Relaxed structures: Ga6AlAs6Sb

One point defect at a time was put into Ga6AlAs6Sb: Al-on-Ga antisite (site 1 of 6); Ga vacancy (site 2 of 6); Sb-on-Ga antisite (site 3 of 6). The perfect cell has 28 atoms. Its lattice was held, and the atoms relaxed.

Ga6AlAs6Sb (P1), relaxed in PBEsol (GPAW):
28
Lattice="-6.7408 2.0355 -0.0007 0 8.1422 0 1.2243 -4.0711 -12.1391" pbc="T T T"
Sb -1.216 0 -11.72
Sb -1.216 4.071 -11.72
Al -1.888 -2.035 -10.242
Al -1.888 2.036 -10.242
As -4.319 2.036 -9.93
As -4.319 6.107 -9.93
Ga -4.947 0.001 -8.663
Ga -4.947 4.072 -8.663
As -0.624 -2.036 -8.14
As -0.624 2.035 -8.14
Ga -1.239 0 -6.872
Ga -1.239 4.071 -6.872
As -3.696 0 -6.528
As -3.696 4.071 -6.528
Ga -4.306 2.036 -5.256
Ga -4.306 6.107 -5.256
As 0.008 -0.001 -4.743
As 0.008 4.07 -4.743
Ga -0.612 2.035 -3.474
Ga -0.612 6.106 -3.474
As -3.061 2.036 -3.129
As -3.061 6.107 -3.129
Ga -3.697 4.072 -1.879
Ga -3.697 8.143 -1.879
As -6.091 4.07 -1.343
As -6.091 8.142 -1.343
Ga -6.606 2.036 -0.026
Ga -6.606 6.107 -0.026

A neutral Al-on-Ga antisite (site 1 of 6) in Ga6AlAs6Sb (P1), 28-atom cell, relaxed in PBEsol (GPAW):
28
Lattice="-6.7408 2.0355 -0.0007 0 8.1422 0 1.2243 -4.0711 -12.1391" pbc="T T T"
Sb -1.22 -0.001 -11.718
Sb -1.21 4.072 -11.72
Al -1.891 -2.038 -10.241
Al -1.89 2.039 -10.244
As -4.32 2.035 -9.93
As -4.321 6.107 -9.929
Ga -4.948 0.002 -8.661
Ga -4.948 4.07 -8.661
As -0.624 -2.036 -8.14
As -0.626 2.035 -8.141
Ga -1.24 0 -6.873
Ga -1.24 4.071 -6.873
As -3.696 0.001 -6.527
As -3.696 4.07 -6.527
Ga -4.306 2.036 -5.254
Ga -4.306 6.107 -5.256
As 0.008 0 -4.743
As 0.007 4.07 -4.745
Ga -0.613 2.036 -3.474
Ga -0.61 6.105 -3.476
As -3.062 2.035 -3.127
As -3.059 6.107 -3.13
Ga -3.697 4.075 -1.88
Ga -3.697 8.14 -1.876
As -6.091 4.07 -1.343
As -6.092 8.142 -1.343
Al -6.587 2.036 -0.028
Ga -6.609 6.107 -0.027

A neutral Ga vacancy (site 2 of 6) in Ga6AlAs6Sb (P1), 28-atom cell, relaxed in PBEsol (GPAW):
27
Lattice="-6.7408 2.0355 -0.0007 0 8.1422 0 1.2243 -4.0711 -12.1391" pbc="T T T"
Ga -5.341 2.023 -12.063
Ga -5.344 -2.011 -12.03
Sb -1.219 -0.023 -11.726
Sb -1.245 4.106 -11.682
Al -1.984 2.019 -10.161
Al -1.973 -2.012 -10.06
As -4.395 1.894 -9.767
As -4.421 6.323 -9.706
Ga -4.914 4.086 -8.711
As -0.356 -2.039 -8.202
As -0.601 2.02 -8.127
Ga -1.265 -0.086 -6.932
Ga -1.222 4.129 -6.936
As -3.778 -0.035 -6.846
As -3.683 4.069 -6.544
Ga -4.27 1.94 -5.383
Ga -4.291 6.168 -5.353
As 0.029 -0.014 -4.79
As 0.023 4.081 -4.769
Ga -0.591 2.025 -3.498
Ga -0.592 6.114 -3.465
As -3.062 2.015 -3.184
As -3.063 6.125 -3.165
Ga -3.71 4.062 -1.92
Ga -3.709 8.147 -1.879
As -6.105 4.068 -1.322
As -6.107 8.157 -1.283

A neutral Sb-on-Ga antisite (site 3 of 6) in Ga6AlAs6Sb (P1), 28-atom cell, relaxed in PBEsol (GPAW):
28
Lattice="-6.7408 2.0355 -0.0007 0 8.1422 0 1.2243 -4.0711 -12.1391" pbc="T T T"
Sb -1.197 0.001 -11.701
Sb -1.21 4.097 -11.668
Al -1.884 -2.012 -10.212
Al -1.868 2.034 -10.236
As -4.296 1.977 -10.017
As -4.307 6.109 -9.926
Ga -4.935 4.001 -8.801
Ga -4.954 0.002 -8.688
As -0.556 2.017 -8.171
As -0.615 -2.021 -8.125
Ga -1.204 0.021 -6.879
Ga -1.183 4.046 -6.927
As -3.583 3.698 -6.788
As -3.66 0.072 -6.576
Sb -4.325 5.933 -5.289
Ga -4.32 1.993 -5.206
As -0.003 0.053 -4.741
As -0.237 4.16 -4.675
Ga -0.649 2.059 -3.457
Ga -0.63 6.223 -3.403
As -3.078 2.077 -3.096
As -3.03 6.204 -2.944
Ga -3.696 4.1 -1.833
Ga -3.736 8.25 -1.784
As -6.096 4.07 -1.37
As -6.112 8.172 -1.3
Ga -6.61 6.086 -0.072
Ga -6.612 2.068 -0.005
